Relaxed structures: Mg5Pd

In Mg5Pd, every Mg atom was replaced by Li or Ca. Each began in the structure of Mg5Pd, and the atoms and the lattice relaxed within its symmetry.

Mg5Pd (P-62m), relaxed in revTPSS (VASP):
{"group": "P-62m", "cell": {"a": 5.279, "c": 4.824}, "sites": [["Mg", "2c", "1/3", "2/3", 0], ["Mg", "3g", 0, 0.3145, 0.5], ["Pd", "1a", 0, 0, 0]]}

Mg5Pd (P-62m), relaxed in SCAN+rVV10 (VASP):
{"group": "P-62m", "cell": {"a": 5.243, "c": 4.777}, "sites": [["Mg", "2c", "1/3", "2/3", 0], ["Mg", "3g", 0, 0.3132, 0.5], ["Pd", "1a", 0, 0, 0]]}

Mg5Pd (P-62m), relaxed in optB88-vdW (SIESTA):
{"group": "P-62m", "cell": {"a": 5.289, "c": 4.853}, "sites": [["Mg", "2c", "1/3", "2/3", 0], ["Mg", "3g", 0, 0.3168, 0.5], ["Pd", "1a", 0, 0, 0]]}

Li5Pd (P-62m), relaxed in PBEsol (our DFT code):
{"group": "P-62m", "cell": {"a": 4.895, "c": 4.529}, "sites": [["Li", "2c", "1/3", "2/3", 0], ["Li", "3g", 0, 0.3067, 0.5], ["Pd", "1a", 0, 0, 0]]}

Li5Pd (P-62m), relaxed in LDA (VASP):
{"group": "P-62m", "cell": {"a": 4.816, "c": 4.459}, "sites": [["Li", "2c", "1/3", "2/3", 0], ["Li", "3g", 0, 0.3066, 0.5], ["Pd", "1a", 0, 0, 0]]}

Li5Pd (P-62m), relaxed in revTPSS (VASP):
{"group": "P-62m", "cell": {"a": 4.916, "c": 4.558}, "sites": [["Li", "2c", "1/3", "2/3", 0], ["Li", "3g", 0, 0.308, 0.5], ["Pd", "1a", 0, 0, 0]]}

Li5Pd (P-62m), relaxed in SCAN+rVV10 (VASP):
{"group": "P-62m", "cell": {"a": 4.927, "c": 4.501}, "sites": [["Li", "2c", "1/3", "2/3", 0], ["Li", "3g", 0, 0.3021, 0.5], ["Pd", "1a", 0, 0, 0]]}

Li5Pd (P-62m), relaxed in HSE06 (our DFT code):
{"group": "P-62m", "cell": {"a": 5.014, "c": 4.476}, "sites": [["Li", "2c", "1/3", "2/3", 0], ["Li", "3g", 0, 0.304, 0.5], ["Pd", "1a", 0, 0, 0]]}

Li5Pd (P-62m), relaxed in HSE03 (our DFT code):
{"group": "P-62m", "cell": {"a": 5.01, "c": 4.483}, "sites": [["Li", "2c", "1/3", "2/3", 0], ["Li", "3g", 0, 0.3042, 0.5], ["Pd", "1a", 0, 0, 0]]}

Li5Pd (P-62m), relaxed in optB88-vdW (SIESTA):
{"group": "P-62m", "cell": {"a": 4.918, "c": 4.535}, "sites": [["Li", "2c", "1/3", "2/3", 0], ["Li", "3g", 0, 0.3078, 0.5], ["Pd", "1a", 0, 0, 0]]}

Ca5Pd (P-62m), unstable to distortion according to a learned potential, relaxed in PBEsol (our DFT code):
{"group": "P-62m", "cell": {"a": 6.41, "c": 5.369}, "sites": [["Ca", "2c", "1/3", "2/3", 0], ["Ca", "3g", 0, 0.2974, 0.5], ["Pd", "1a", 0, 0, 0]]}

Ca5Pd (P-62m), unstable to distortion according to a learned potential, relaxed in LDA (VASP):
{"group": "P-62m", "cell": {"a": 6.295, "c": 5.219}, "sites": [["Ca", "2c", "1/3", "2/3", 0], ["Ca", "3g", 0, 0.2957, 0.5], ["Pd", "1a", 0, 0, 0]]}

Ca5Pd (P-62m), unstable to distortion according to a learned potential, relaxed in revTPSS (VASP):
{"group": "P-62m", "cell": {"a": 6.452, "c": 5.459}, "sites": [["Ca", "2c", "1/3", "2/3", 0], ["Ca", "3g", 0, 0.2989, 0.5], ["Pd", "1a", 0, 0, 0]]}

Ca5Pd (P-62m), unstable to distortion according to a learned potential, relaxed in SCAN+rVV10 (VASP):
{"group": "P-62m", "cell": {"a": 6.574, "c": 5.292}, "sites": [["Ca", "2c", "1/3", "2/3", 0], ["Ca", "3g", 0, 0.2927, 0.5], ["Pd", "1a", 0, 0, 0]]}

Ca5Pd (P-62m), unstable to distortion according to a learned potential, relaxed in HSE06 (our DFT code):
{"group": "P-62m", "cell": {"a": 6.594, "c": 5.556}, "sites": [["Ca", "2c", "1/3", "2/3", 0], ["Ca", "3g", 0, 0.2994, 0.5], ["Pd", "1a", 0, 0, 0]]}

Ca5Pd (P-62m), unstable to distortion according to a learned potential, relaxed in HSE03 (our DFT code):
{"group": "P-62m", "cell": {"a": 6.586, "c": 5.561}, "sites": [["Ca", "2c", "1/3", "2/3", 0], ["Ca", "3g", 0, 0.2996, 0.5], ["Pd", "1a", 0, 0, 0]]}

Ca5Pd (P-62m), unstable to distortion according to a learned potential, relaxed in optB88-vdW (SIESTA):
{"group": "P-62m", "cell": {"a": 6.386, "c": 5.448}, "sites": [["Ca", "2c", "1/3", "2/3", 0], ["Ca", "3g", 0, 0.3016, 0.5], ["Pd", "1a", 0, 0, 0]]}

Li5Pd (P-62m), held on the lattice of Mg5Pd, relaxed in r2SCAN (our DFT code):
{"group": "P-62m", "cell": {"a": 5.282, "c": 4.826}, "sites": [["Li", "2c", "1/3", "2/3", 0], ["Li", "3g", 0, 0.2973, 0.5], ["Pd", "1a", 0, 0, 0]]}

Li5Pd (P-62m), held on the lattice of Mg5Pd, relaxed in PBEsol (our DFT code):
{"group": "P-62m", "cell": {"a": 5.27, "c": 4.801}, "sites": [["Li", "2c", "1/3", "2/3", 0], ["Li", "3g", 0, 0.297, 0.5], ["Pd", "1a", 0, 0, 0]]}

Li5Pd (P-62m), held on the lattice of Mg5Pd, relaxed in LDA (VASP):
{"group": "P-62m", "cell": {"a": 5.204, "c": 4.741}, "sites": [["Li", "2c", "1/3", "2/3", 0], ["Li", "3g", 0, 0.2958, 0.5], ["Pd", "1a", 0, 0, 0]]}

Li5Pd (P-62m), held on the lattice of Mg5Pd, relaxed in revTPSS (VASP):
{"group": "P-62m", "cell": {"a": 5.279, "c": 4.825}, "sites": [["Li", "2c", "1/3", "2/3", 0], ["Li", "3g", 0, 0.299, 0.5], ["Pd", "1a", 0, 0, 0]]}

Li5Pd (P-62m), held on the lattice of Mg5Pd, relaxed in HSE06 (our DFT code):
{"group": "P-62m", "cell": {"a": 5.307, "c": 4.83}, "sites": [["Li", "2c", "1/3", "2/3", 0], ["Li", "3g", 0, 0.2977, 0.5], ["Pd", "1a", 0, 0, 0]]}

Li5Pd (P-62m), held on the lattice of Mg5Pd, relaxed in HSE03 (our DFT code):
{"group": "P-62m", "cell": {"a": 5.312, "c": 4.831}, "sites": [["Li", "2c", "1/3", "2/3", 0], ["Li", "3g", 0, 0.2977, 0.5], ["Pd", "1a", 0, 0, 0]]}

Li5Pd (P-62m), held on the lattice of Mg5Pd, relaxed in optB88-vdW (SIESTA):
{"group": "P-62m", "cell": {"a": 5.289, "c": 4.854}, "sites": [["Li", "2c", "1/3", "2/3", 0], ["Li", "3g", 0, 0.2991, 0.5], ["Pd", "1a", 0, 0, 0]]}
